Relaxed structures: Zr8In2C3N3

In Zr8In2C3N3, one Zr atom in 24 (next to 6 C) was replaced by Hf, W or Pb. All runs used one cell of 48 atoms, in which the atoms and the lattice relaxed.

Zr8In2C3N3 (P-3m1), relaxed in HSE06:
{"group": "P-3m1", "cell": {"a": 3.308, "c": 25.429}, "sites": [["C", "1a", 0, 0, 0], ["C", "2d", "1/3", "2/3", 0.8907], ["In", "2d", "1/3", "2/3", 0.2537], ["N", "1b", 0, 0, 0.5], ["N", "2d", "1/3", "2/3", 0.6015], ["Zr", "2c", 0, 0, 0.1542], ["Zr", "2c", 0, 0, 0.3512], ["Zr", "2d", "1/3", "2/3", 0.0512], ["Zr", "2d", "1/3", "2/3", 0.4478]]}

Hf substituting for Zr (next to 6 C) in Zr8In2C3N3 (P-3m1), 1 in 24, relaxed in r2SCAN:
{"group": "P31m", "cell": {"a": 5.751, "c": 25.496}, "sites": [["C", "1a", 0, 0, 0.8909], ["C", "2b", "1/3", "2/3", 0.8909], ["C", "3c", 0, 0.3311, 0.0005], ["C", "3c", 0, 0.6687, 0.1089], ["Hf", "1a", 0, 0, 0.0514], ["In", "1a", 0, 0, 0.2533], ["In", "2b", "1/3", "2/3", 0.2533], ["In", "3c", 0, 0.6666, 0.7466], ["N", "1a", 0, 0, 0.6017], ["N", "2b", "1/3", "2/3", 0.6017], ["N", "3c", 0, 0.3333, 0.4999], ["N", "3c", 0, 0.6667, 0.3981], ["Zr", "1a", 0, 0, 0.4476], ["Zr", "2b", "1/3", "2/3", 0.0514], ["Zr", "2b", "1/3", "2/3", 0.4476], ["Zr", "3c", 0, 0.3332, 0.8456], ["Zr", "3c", 0, 0.3333, 0.3504], ["Zr", "3c", 0, 0.3333, 0.6494], ["Zr", "3c", 0, 0.3337, 0.1543], ["Zr", "3c", 0, 0.6665, 0.9489], ["Zr", "3c", 0, 0.6667, 0.5523]]}

Hf substituting for Zr (next to 6 C) in Zr8In2C3N3 (P-3m1), 1 in 24, relaxed in PBEsol:
{"group": "P31m", "cell": {"a": 5.703, "c": 25.285}, "sites": [["C", "1a", 0, 0, 0.8912], ["C", "2b", "1/3", "2/3", 0.8912], ["C", "3c", 0, 0.3313, 0.0005], ["C", "3c", 0, 0.6685, 0.1086], ["Hf", "1a", 0, 0, 0.0515], ["In", "1a", 0, 0, 0.2532], ["In", "2b", "1/3", "2/3", 0.2532], ["In", "3c", 0, 0.6666, 0.7467], ["N", "1a", 0, 0, 0.6023], ["N", "2b", "1/3", "2/3", 0.6023], ["N", "3c", 0, 0.3333, 0.4999], ["N", "3c", 0, 0.6667, 0.3976], ["Zr", "1a", 0, 0, 0.4478], ["Zr", "2b", "1/3", "2/3", 0.0514], ["Zr", "2b", "1/3", "2/3", 0.4478], ["Zr", "3c", 0, 0.3332, 0.8456], ["Zr", "3c", 0, 0.3333, 0.3506], ["Zr", "3c", 0, 0.3333, 0.6493], ["Zr", "3c", 0, 0.3337, 0.1543], ["Zr", "3c", 0, 0.6665, 0.9489], ["Zr", "3c", 0, 0.6667, 0.5521]]}

Hf substituting for Zr (next to 6 C) in Zr8In2C3N3 (P-3m1), 1 in 24, relaxed in HSE06:
{"group": "P31m", "cell": {"a": 5.726, "c": 25.42}, "sites": [["C", "1a", 0, 0, 0.891], ["C", "2b", "1/3", "2/3", 0.891], ["C", "3c", 0, 0.3318, 0.0004], ["C", "3c", 0, 0.6681, 0.1089], ["Hf", "1a", 0, 0, 0.0513], ["In", "1a", 0, 0, 0.2535], ["In", "2b", "1/3", "2/3", 0.2535], ["In", "3c", 0, 0.6666, 0.7464], ["N", "1a", 0, 0, 0.6016], ["N", "2b", "1/3", "2/3", 0.6016], ["N", "3c", 0, 0.3333, 0.5], ["N", "3c", 0, 0.6667, 0.3983], ["Zr", "1a", 0, 0, 0.4478], ["Zr", "2b", "1/3", "2/3", 0.0512], ["Zr", "2b", "1/3", "2/3", 0.4478], ["Zr", "3c", 0, 0.3332, 0.8459], ["Zr", "3c", 0, 0.3333, 0.6489], ["Zr", "3c", 0, 0.3333, 0.351], ["Zr", "3c", 0, 0.3336, 0.154], ["Zr", "3c", 0, 0.6665, 0.949], ["Zr", "3c", 0, 0.6667, 0.5521]]}

W substituting for Zr (next to 6 C) in Zr8In2C3N3 (P-3m1), 1 in 24, relaxed in r2SCAN:
{"group": "P31m", "cell": {"a": 5.732, "c": 25.412}, "sites": [["C", "1a", 0, 0, 0.8929], ["C", "2b", "1/3", "2/3", 0.8922], ["C", "3c", 0, 0.3246, 0.0025], ["C", "3c", 0, 0.6723, 0.1064], ["In", "1a", 0, 0, 0.2512], ["In", "2b", "1/3", "2/3", 0.2516], ["In", "3c", 0, 0.6669, 0.7477], ["N", "1a", 0, 0, 0.602], ["N", "2b", "1/3", "2/3", 0.6019], ["N", "3c", 0, 0.3334, 0.4996], ["N", "3c", 0, 0.6665, 0.3973], ["W", "1a", 0, 0, 0.0507], ["Zr", "1a", 0, 0, 0.4468], ["Zr", "2b", "1/3", "2/3", 0.0519], ["Zr", "2b", "1/3", "2/3", 0.4469], ["Zr", "3c", 0, 0.3328, 0.8473], ["Zr", "3c", 0, 0.3333, 0.349], ["Zr", "3c", 0, 0.3333, 0.6501], ["Zr", "3c", 0, 0.3343, 0.1524], ["Zr", "3c", 0, 0.6651, 0.9512], ["Zr", "3c", 0, 0.6667, 0.5524]]}

W substituting for Zr (next to 6 C) in Zr8In2C3N3 (P-3m1), 1 in 24, relaxed in PBEsol:
{"group": "P31m", "cell": {"a": 5.685, "c": 25.205}, "sites": [["C", "1a", 0, 0, 0.8932], ["C", "2b", "1/3", "2/3", 0.8926], ["C", "3c", 0, 0.3244, 0.0025], ["C", "3c", 0, 0.6731, 0.1061], ["In", "1a", 0, 0, 0.2511], ["In", "2b", "1/3", "2/3", 0.2515], ["In", "3c", 0, 0.6668, 0.7478], ["N", "1a", 0, 0, 0.6025], ["N", "2b", "1/3", "2/3", 0.6025], ["N", "3c", 0, 0.3334, 0.4996], ["N", "3c", 0, 0.6666, 0.3967], ["W", "1a", 0, 0, 0.0511], ["Zr", "1a", 0, 0, 0.447], ["Zr", "2b", "1/3", "2/3", 0.0519], ["Zr", "2b", "1/3", "2/3", 0.447], ["Zr", "3c", 0, 0.3327, 0.8473], ["Zr", "3c", 0, 0.3332, 0.3491], ["Zr", "3c", 0, 0.3333, 0.65], ["Zr", "3c", 0, 0.3349, 0.1524], ["Zr", "3c", 0, 0.665, 0.951], ["Zr", "3c", 0, 0.6667, 0.5522]]}

W substituting for Zr (next to 6 C) in Zr8In2C3N3 (P-3m1), 1 in 24, relaxed in HSE06:
{"group": "P31m", "cell": {"a": 5.709, "c": 25.316}, "sites": [["C", "1a", 0, 0, 0.893], ["C", "2b", "1/3", "2/3", 0.8923], ["C", "3c", 0, 0.3255, 0.0024], ["C", "3c", 0, 0.6722, 0.1062], ["In", "1a", 0, 0, 0.2513], ["In", "2b", "1/3", "2/3", 0.2517], ["In", "3c", 0, 0.667, 0.7476], ["N", "1a", 0, 0, 0.6018], ["N", "2b", "1/3", "2/3", 0.6018], ["N", "3c", 0, 0.3334, 0.4996], ["N", "3c", 0, 0.6665, 0.3974], ["W", "1a", 0, 0, 0.0508], ["Zr", "1a", 0, 0, 0.4469], ["Zr", "2b", "1/3", "2/3", 0.0518], ["Zr", "2b", "1/3", "2/3", 0.447], ["Zr", "3c", 0, 0.3329, 0.8477], ["Zr", "3c", 0, 0.3332, 0.3496], ["Zr", "3c", 0, 0.3333, 0.6496], ["Zr", "3c", 0, 0.3346, 0.1519], ["Zr", "3c", 0, 0.665, 0.9515], ["Zr", "3c", 0, 0.6668, 0.5522]]}

Pb substituting for Zr (next to 6 C) in Zr8In2C3N3 (P-3m1), 1 in 24, relaxed in r2SCAN:
{"group": "P31m", "cell": {"a": 5.769, "c": 25.589}, "sites": [["C", "1a", 0, 0, 0.8905], ["C", "2b", "1/3", "2/3", 0.8894], ["C", "3c", 0, 0.3459, 0.9984], ["C", "3c", 0, 0.6541, 0.1135], ["In", "1a", 0, 0, 0.2557], ["In", "2b", "1/3", "2/3", 0.2548], ["In", "3c", 0, 0.6657, 0.7455], ["N", "1a", 0, 0, 0.6015], ["N", "2b", "1/3", "2/3", 0.6015], ["N", "3c", 0, 0.3332, 0.5002], ["N", "3c", 0, 0.667, 0.3991], ["Pb", "1a", 0, 0, 0.0508], ["Zr", "1a", 0, 0, 0.4482], ["Zr", "2b", "1/3", "2/3", 0.0502], ["Zr", "2b", "1/3", "2/3", 0.4483], ["Zr", "3c", 0, 0.3295, 0.156], ["Zr", "3c", 0, 0.3331, 0.6488], ["Zr", "3c", 0, 0.3337, 0.8439], ["Zr", "3c", 0, 0.3337, 0.3516], ["Zr", "3c", 0, 0.6668, 0.5523], ["Zr", "3c", 0, 0.6678, 0.9457]]}

Pb substituting for Zr (next to 6 C) in Zr8In2C3N3 (P-3m1), 1 in 24, relaxed in PBEsol:
{"group": "P31m", "cell": {"a": 5.72, "c": 25.365}, "sites": [["C", "1a", 0, 0, 0.8907], ["C", "2b", "1/3", "2/3", 0.8896], ["C", "3c", 0, 0.3451, 0.9982], ["C", "3c", 0, 0.6541, 0.1128], ["In", "1a", 0, 0, 0.2554], ["In", "2b", "1/3", "2/3", 0.2545], ["In", "3c", 0, 0.6658, 0.7457], ["N", "1a", 0, 0, 0.602], ["N", "2b", "1/3", "2/3", 0.6021], ["N", "3c", 0, 0.3333, 0.5002], ["N", "3c", 0, 0.667, 0.3985], ["Pb", "1a", 0, 0, 0.0512], ["Zr", "1a", 0, 0, 0.4483], ["Zr", "2b", "1/3", "2/3", 0.0507], ["Zr", "2b", "1/3", "2/3", 0.4484], ["Zr", "3c", 0, 0.3292, 0.1559], ["Zr", "3c", 0, 0.3332, 0.6488], ["Zr", "3c", 0, 0.3334, 0.844], ["Zr", "3c", 0, 0.3337, 0.3516], ["Zr", "3c", 0, 0.6667, 0.5521], ["Zr", "3c", 0, 0.668, 0.9462]]}

Pb substituting for Zr (next to 6 C) in Zr8In2C3N3 (P-3m1), 1 in 24, relaxed in HSE06:
{"group": "P31m", "cell": {"a": 5.742, "c": 25.487}, "sites": [["C", "1a", 0, 0, 0.8909], ["C", "2b", "1/3", "2/3", 0.8898], ["C", "3c", 0, 0.3439, 0.9988], ["C", "3c", 0, 0.6559, 0.1127], ["In", "1a", 0, 0, 0.2555], ["In", "2b", "1/3", "2/3", 0.2546], ["In", "3c", 0, 0.6657, 0.7456], ["N", "1a", 0, 0, 0.6013], ["N", "2b", "1/3", "2/3", 0.6014], ["N", "3c", 0, 0.3333, 0.5001], ["N", "3c", 0, 0.6671, 0.3991], ["Pb", "1a", 0, 0, 0.0507], ["Zr", "1a", 0, 0, 0.4482], ["Zr", "2b", "1/3", "2/3", 0.0502], ["Zr", "2b", "1/3", "2/3", 0.4483], ["Zr", "3c", 0, 0.3299, 0.1554], ["Zr", "3c", 0, 0.3331, 0.6483], ["Zr", "3c", 0, 0.3333, 0.8445], ["Zr", "3c", 0, 0.3338, 0.352], ["Zr", "3c", 0, 0.6668, 0.5522], ["Zr", "3c", 0, 0.6678, 0.9463]]}
